Relaxed structures: Pa3As4

One point defect at a time was put into Pa3As4: As vacancy; As interstitial. The perfect cell has 28 atoms. Its lattice was held, and the atoms relaxed.

Pa3As4 (I-43d), relaxed in r2SCAN:
{"group": "I-43d", "cell": {"a": 8.563}, "sites": [["As", "16c", 0.0784, 0.0784, 0.0784], ["Pa", "12a", 0, 0.25, 0.375]]}

A neutral As vacancy in Pa3As4 (I-43d), 28-atom cell, relaxed in r2SCAN:
{"group": "R3", "cell": {"a": 12.11, "c": 14.832}, "sites": [["As", "3a", 0, 0, 0.4177], ["As", "3a", 0, 0, 0.6715], ["As", "3a", 0, 0, 0.9256], ["As", "9b", 0.0508, 0.447, 0.5246], ["As", "9b", 0.0529, 0.4503, 0.0256], ["As", "9b", 0.0547, 0.607, 0.2743], ["As", "9b", 0.0591, 0.7957, 0.1148], ["Pa", "9b", 0.1612, 0.4495, 0.7025], ["Pa", "9b", 0.1621, 0.7119, 0.9647], ["Pa", "9b", 0.1659, 0.7074, 0.4578], ["Pa", "9b", 0.1669, 0.4579, 0.2072]]}

A neutral As interstitial in Pa3As4 (I-43d), 28-atom cell, relaxed in r2SCAN:
{"group": "P-4", "cell": {"a": 8.563, "c": 8.563}, "sites": [["As", "1c", 0.5, 0.5, 0], ["As", "4h", 0.0741, 0.1698, 0.7036], ["As", "4h", 0.0833, 0.3277, 0.0456], ["As", "4h", 0.1691, 0.5783, 0.4516], ["As", "4h", 0.3137, 0.5822, 0.77], ["Pa", "1a", 0, 0, 0], ["Pa", "1d", 0.5, 0.5, 0.5], ["Pa", "2g", 0, 0.5, 0.7486], ["Pa", "4h", 0.1224, 0.2507, 0.379], ["Pa", "4h", 0.2383, 0.6341, 0.1282]]}
